Computed properties of Cd3CS (Pmmm)

Cd3CS was built from Cd3CTe (Cmme; itself made from Cd3As2 by substitution) by replacing Te by S.

How was it computed?
Structure relaxed by PBE in the program VASP. Relaxed separately: the machine-learned potential MACE-MPA-0.

Computing times, on virtual CPUs of a shared server
Method | k-points | One run
PBE (VASP) | 9×8×5 | 2.2 min on 1 CPU
MACE-MPA-0 | n/a | under 1 s on 1 CPU
One run is the wall time to compute the 5-atom cell from scratch, at fixed geometry with those k-points, plus any analysis of its bands, orbitals and charges, which differs between methods.

A machine-learned potential finds that this structure, once disturbed, distorts and gains at least 74 meV per atom. The density of states is a broadened average over interpolated bands, and can be 20% or more from the value at the Fermi level itself. The formation energy's elemental references include diamond-cubic C and the S8 molecule.

Where are the atoms?
{"space_group": "Pmmm (No. 47)", "abc_angstrom": [3.88, 4.233, 6.383], "angles": [90, 90, 90], "sites": [["C", "1a", 0, 0, 0], ["Cd", "1e", 0, 0.5, 0], ["Cd", "2s", 0.5, 0, 0.2444], ["S", "1h", 0.5, 0.5, 0.5]]}

What is known of its stability?
At 0 K, local-orbital LDA in the program CP2K finds it unstable, with imaginary vibration at the zone centre (down to 84i cm⁻¹). In PBE it is unstable against its elements.

What does the calculation predict?
Formation energy (eV/atom): PBE gives 0.470, MACE-MPA-0 gives 0.513
Volume per atom (Å³): PBE gives 20.97, MACE-MPA-0 gives 20.69
Bulk modulus (GPa): MACE-MPA-0 gives 56
Density of states at E_F (states/eV per atom): PBE gives 0.06
Highest phonon at Γ (cm⁻¹): MACE-MPA-0 gives 569

It has no band gap in PBE. Local-orbital LDA in the program CP2K disagrees on the highest TO phonon at Γ, giving 764 cm⁻¹.